Crystal record: HfTi2Ru3Al6 (Imm2)

This crystal was derived from TiRuAl2 (F-43m) by replacing 33.3% of the Ti by Hf in an ordered pattern.

How was it computed?
The geometry is from PBEsol (our DFT code, 420 eV cutoff) under symmetry constraints. Single-point runs followed with the hybrid HSE06 (VASP). Values from the machine-learned potential PET-MAD-S 1.6 and r2SCAN (VASP) follow a separate relaxation.

Computing times, on virtual CPUs of a shared AMD EPYC server
Method | k-points | One run
PBEsol (our DFT code) | 6×6×6 | 58 s on 1 CPU
r2SCAN (VASP) | 6×6×6 | not given
MGGAC (VASP) | 6×6×6 | not given
PBE0 (VASP) | 3×3×3 | not given
HSE06 (VASP) | 3×3×3 | not given
PET-MAD-S 1.6 | n/a | under 1 s on 1 CPU
One run is the wall time to compute the 12-atom cell from scratch, at fixed geometry with those k-points, plus any analysis of its bands, orbitals and charges, which differs between methods.

What does the calculation predict?
Property | PBEsol | HSE06 | PET-MAD-S 1.6 | r2SCAN
Band gap (eV) | 0.34 | 0.71 | n/a | 0.48
Formation energy (eV/atom) | −0.534 | n/a | −0.599 | −0.613
Volume per atom (Å³) | 14.61 | n/a | 14.87 | 14.75
Bulk modulus (GPa) | 169 | n/a | 163 | n/a
Shear modulus (GPa) | 50 | n/a | 56 | n/a
Debye temperature from elasticity (K) | 367 | n/a | 388 | n/a

In PBEsol the gap is direct in this ordered cell.

What is known of its stability?
At 0 K, PBEsol finds no imaginary vibration at the zone centre.

Where are the atoms?
{"space_group": "Imm2 (No. 44)", "abc_angstrom": [4.342, 13.022, 6.203], "angles": [90, 90, 90], "sites": [["Al", "2a", 0, 0, 0.5025], ["Al", "4d", 0, 0.337, 0.4983], ["Al", "2b", 0.5, 0, 0.2699], ["Al", "4d", 0, 0.1715, 0.7403], ["Hf", "2a", 0, 0, 0.9996], ["Ti", "4d", 0, 0.3312, 0.0007], ["Ru", "2b", 0, 0.5, 0.236], ["Ru", "4d", 0, 0.1701, 0.2567]]}